Relaxed structures: Y2CoSn3

In Y2CoSn3, every Sn atom was replaced by Al, Ga or Ge. Each began in the structure of Y2CoSn3, and the atoms and the lattice relaxed within its symmetry.

Y2CoSn3 (Cm), relaxed in PBEsol (our DFT code):
{"group": "Cm", "cell": {"a": 10.753, "b": 4.523, "c": 7.155, "beta": 129.25}, "sites": [["Co", "2a", 0.1285, 0.5, 0.4482], ["Sn", "2a", 0.111, 0.5, 0.7904], ["Sn", "2a", 0.247, 0, 0.577], ["Sn", "2a", 0.3416, 0, 0.0896], ["Y", "2a", 0.371, 0.5, 0.3991], ["Y", "2a", 0.4996, 0.5, 0.0001]]}

Y2CoSn3 (Cm), relaxed in N12 (VASP):
{"group": "Cm", "cell": {"a": 10.708, "b": 4.517, "c": 7.147, "beta": 129.47}, "sites": [["Co", "2a", 0.1278, 0.5, 0.4476], ["Sn", "2a", 0.1109, 0.5, 0.7895], ["Sn", "2a", 0.2486, 0, 0.5793], ["Sn", "2a", 0.3389, 0, 0.0865], ["Y", "2a", 0.0003, 0, 0.0027], ["Y", "2a", 0.3722, 0.5, 0.3988]]}

Y2CoSn3 (Cm), relaxed in r2SCAN+rVV10 (our DFT code):
{"group": "Cm", "cell": {"a": 10.852, "b": 4.523, "c": 7.219, "beta": 129.29}, "sites": [["Co", "2a", 0.1269, 0.5, 0.4481], ["Sn", "2a", 0.1116, 0.5, 0.7908], ["Sn", "2a", 0.2461, 0, 0.5758], ["Sn", "2a", 0.3424, 0, 0.0898], ["Y", "2a", 0.0004, 0, 0.0005], ["Y", "2a", 0.3711, 0.5, 0.3995]]}

Y2CoSn3 (Cm), relaxed in HSE06 (our DFT code):
{"group": "Cm", "cell": {"a": 10.875, "b": 4.529, "c": 7.231, "beta": 129.48}, "sites": [["Co", "2a", 0.1286, 0.5, 0.4479], ["Sn", "2a", 0.112, 0.5, 0.7881], ["Sn", "2a", 0.2455, 0, 0.5778], ["Sn", "2a", 0.3434, 0, 0.0914], ["Y", "2a", 0.0015, 0, 0.0016], ["Y", "2a", 0.3676, 0.5, 0.3977]]}

Y2CoAl3 (Cm), relaxed in PBEsol (our DFT code):
{"group": "Cm", "cell": {"a": 10.189, "b": 4.287, "c": 7.015, "beta": 130.97}, "sites": [["Al", "2a", 0.1198, 0.5, 0.7968], ["Al", "2a", 0.2649, 0, 0.6029], ["Al", "2a", 0.3095, 0, 0.0417], ["Co", "2a", 0.1114, 0.5, 0.4251], ["Y", "2a", 0.0043, 0, 0.0256], ["Y", "2a", 0.3888, 0.5, 0.4124]]}

Y2CoAl3 (Cm), relaxed in N12 (VASP):
{"group": "Cm", "cell": {"a": 10.25, "b": 4.268, "c": 7.081, "beta": 131.32}, "sites": [["Al", "2a", 0.1194, 0.5, 0.7988], ["Al", "2a", 0.266, 0, 0.6026], ["Al", "2a", 0.3081, 0, 0.0378], ["Co", "2a", 0.111, 0.5, 0.4276], ["Y", "2a", 0.0061, 0, 0.0269], ["Y", "2a", 0.3882, 0.5, 0.4108]]}

Y2CoAl3 (Cm), relaxed in r2SCAN+rVV10 (our DFT code):
{"group": "Cm", "cell": {"a": 10.293, "b": 4.296, "c": 7.07, "beta": 131.17}, "sites": [["Al", "2a", 0.1212, 0.5, 0.798], ["Al", "2a", 0.2634, 0, 0.6021], ["Al", "2a", 0.3092, 0, 0.04], ["Co", "2a", 0.111, 0.5, 0.4256], ["Y", "2a", 0.0044, 0, 0.0251], ["Y", "2a", 0.3895, 0.5, 0.4136]]}

Y2CoAl3 (Cm), relaxed in HSE06 (our DFT code):
{"group": "Cm", "cell": {"a": 10.424, "b": 4.242, "c": 7.069, "beta": 130.49}, "sites": [["Al", "2a", 0.1291, 0.5, 0.7911], ["Al", "2a", 0.2547, 0, 0.6037], ["Al", "2a", 0.3132, 0, 0.0486], ["Co", "2a", 0.1127, 0.5, 0.4188], ["Y", "2a", 0.0081, 0, 0.0294], ["Y", "2a", 0.3809, 0.5, 0.413]]}

Y2CoGa3 (Cm), relaxed in PBEsol (our DFT code):
{"group": "Cm", "cell": {"a": 10.173, "b": 4.202, "c": 6.977, "beta": 132.01}, "sites": [["Co", "2a", 0.1109, 0.5, 0.4248], ["Ga", "2a", 0.1168, 0.5, 0.8074], ["Ga", "2a", 0.2707, 0, 0.5957], ["Ga", "2a", 0.3026, 0, 0.0358], ["Y", "2a", 0.4001, 0.5, 0.4207], ["Y", "2a", 0.4976, 0.5, 0.0201]]}

Y2CoGa3 (Cm), relaxed in N12 (VASP):
{"group": "Cm", "cell": {"a": 10.155, "b": 4.203, "c": 6.967, "beta": 131.97}, "sites": [["Co", "2a", 0.1108, 0.5, 0.4278], ["Ga", "2a", 0.1159, 0.5, 0.8057], ["Ga", "2a", 0.2718, 0, 0.5997], ["Ga", "2a", 0.3024, 0, 0.0316], ["Y", "2a", 0.3978, 0.5, 0.418], ["Y", "2a", 0.4999, 0.5, 0.0217]]}

Y2CoGa3 (Cm), relaxed in r2SCAN+rVV10 (our DFT code):
{"group": "Cm", "cell": {"a": 10.268, "b": 4.209, "c": 7.045, "beta": 132.28}, "sites": [["Co", "2a", 0.1112, 0.5, 0.4246], ["Ga", "2a", 0.1173, 0.5, 0.8096], ["Ga", "2a", 0.2697, 0, 0.5933], ["Ga", "2a", 0.3027, 0, 0.0357], ["Y", "2a", 0.401, 0.5, 0.4225], ["Y", "2a", 0.4968, 0.5, 0.0189]]}

Y2CoGa3 (Cm), relaxed in HSE06 (our DFT code):
{"group": "Cm", "cell": {"a": 10.349, "b": 4.203, "c": 7.038, "beta": 131.72}, "sites": [["Co", "2a", 0.1114, 0.5, 0.4196], ["Ga", "2a", 0.1184, 0.5, 0.8035], ["Ga", "2a", 0.2687, 0, 0.601], ["Ga", "2a", 0.303, 0, 0.0336], ["Y", "2a", 0.0014, 0, 0.0267], ["Y", "2a", 0.3959, 0.5, 0.4202]]}

Y2CoGe3 (Cm), relaxed in PBEsol (our DFT code):
{"group": "Cm", "cell": {"a": 10.317, "b": 4.152, "c": 6.845, "beta": 130.67}, "sites": [["Co", "2a", 0.1171, 0.5, 0.4498], ["Ge", "2a", 0.1249, 0.5, 0.8069], ["Ge", "2a", 0.2442, 0, 0.573], ["Ge", "2a", 0.3336, 0, 0.0734], ["Y", "2a", 0.3816, 0.5, 0.4045], ["Y", "2a", 0.4971, 0.5, 0.9969]]}

Y2CoGe3 (Cm), relaxed in N12 (VASP):
{"group": "Cm", "cell": {"a": 10.224, "b": 4.146, "c": 6.804, "beta": 130.88}, "sites": [["Co", "2a", 0.1168, 0.5, 0.4477], ["Ge", "2a", 0.1226, 0.5, 0.8048], ["Ge", "2a", 0.2489, 0, 0.58], ["Ge", "2a", 0.3287, 0, 0.0661], ["Y", "2a", 0.3826, 0.5, 0.4043], ["Y", "2a", 0.499, 0.5, 0.0016]]}

Y2CoGe3 (Cm), relaxed in r2SCAN+rVV10 (our DFT code):
{"group": "Cm", "cell": {"a": 10.446, "b": 4.146, "c": 6.922, "beta": 130.81}, "sites": [["Co", "2a", 0.1154, 0.5, 0.4508], ["Ge", "2a", 0.1294, 0.5, 0.8112], ["Ge", "2a", 0.2401, 0, 0.5647], ["Ge", "2a", 0.3353, 0, 0.0762], ["Y", "2a", 0.3827, 0.5, 0.4072], ["Y", "2a", 0.4959, 0.5, 0.9944]]}

Y2CoGe3 (Cm), relaxed in HSE06 (our DFT code):
{"group": "Cm", "cell": {"a": 10.457, "b": 4.149, "c": 6.913, "beta": 130.74}, "sites": [["Co", "2a", 0.1156, 0.5, 0.4497], ["Ge", "2a", 0.1295, 0.5, 0.8092], ["Ge", "2a", 0.2396, 0, 0.5676], ["Ge", "2a", 0.3361, 0, 0.0754], ["Y", "2a", 0.3803, 0.5, 0.4054], ["Y", "2a", 0.4976, 0.5, 0.9972]]}

Y2CoGa3 (Cm), held on the lattice of Y2CoSn3, relaxed in r2SCAN (our DFT code):
{"group": "Cm", "cell": {"a": 10.904, "b": 4.535, "c": 7.255, "beta": 129.25}, "sites": [["Co", "2a", 0.1125, 0.5, 0.421], ["Ga", "2a", 0.1387, 0.5, 0.7926], ["Ga", "2a", 0.2374, 0, 0.5753], ["Ga", "2a", 0.3241, 0, 0.0704], ["Y", "2a", 0.0046, 0, 0.0305], ["Y", "2a", 0.3814, 0.5, 0.4146]]}

Y2CoGa3 (Cm), held on the lattice of Y2CoSn3, relaxed in PBEsol (our DFT code):
{"group": "Cm", "cell": {"a": 10.752, "b": 4.522, "c": 7.155, "beta": 129.25}, "sites": [["Co", "2a", 0.1127, 0.5, 0.4205], ["Ga", "2a", 0.1346, 0.5, 0.7936], ["Ga", "2a", 0.2428, 0, 0.5803], ["Ga", "2a", 0.3216, 0, 0.0666], ["Y", "2a", 0.0038, 0, 0.0289], ["Y", "2a", 0.3832, 0.5, 0.4147]]}

Y2CoGa3 (Cm), held on the lattice of Y2CoSn3, relaxed in N12 (VASP):
{"group": "Cm", "cell": {"a": 10.708, "b": 4.518, "c": 7.149, "beta": 129.48}, "sites": [["Co", "2a", 0.112, 0.5, 0.4242], ["Ga", "2a", 0.1298, 0.5, 0.7964], ["Ga", "2a", 0.2501, 0, 0.5865], ["Ga", "2a", 0.3164, 0, 0.0566], ["Y", "2a", 0.0016, 0, 0.0249], ["Y", "2a", 0.3887, 0.5, 0.416]]}

Y2CoGa3 (Cm), held on the lattice of Y2CoSn3, relaxed in r2SCAN+rVV10 (our DFT code):
{"group": "Cm", "cell": {"a": 10.854, "b": 4.523, "c": 7.219, "beta": 129.3}, "sites": [["Co", "2a", 0.112, 0.5, 0.4216], ["Ga", "2a", 0.1367, 0.5, 0.7945], ["Ga", "2a", 0.2402, 0, 0.5772], ["Ga", "2a", 0.3223, 0, 0.0669], ["Y", "2a", 0.0036, 0, 0.0284], ["Y", "2a", 0.384, 0.5, 0.4159]]}

Y2CoGa3 (Cm), held on the lattice of Y2CoSn3, relaxed in HSE06 (our DFT code):
{"group": "Cm", "cell": {"a": 10.877, "b": 4.528, "c": 7.23, "beta": 129.46}, "sites": [["Co", "2a", 0.118, 0.5, 0.421], ["Ga", "2a", 0.1365, 0.5, 0.7881], ["Ga", "2a", 0.2396, 0, 0.5824], ["Ga", "2a", 0.3239, 0, 0.0676], ["Y", "2a", 0.006, 0, 0.0337], ["Y", "2a", 0.3748, 0.5, 0.4116]]}
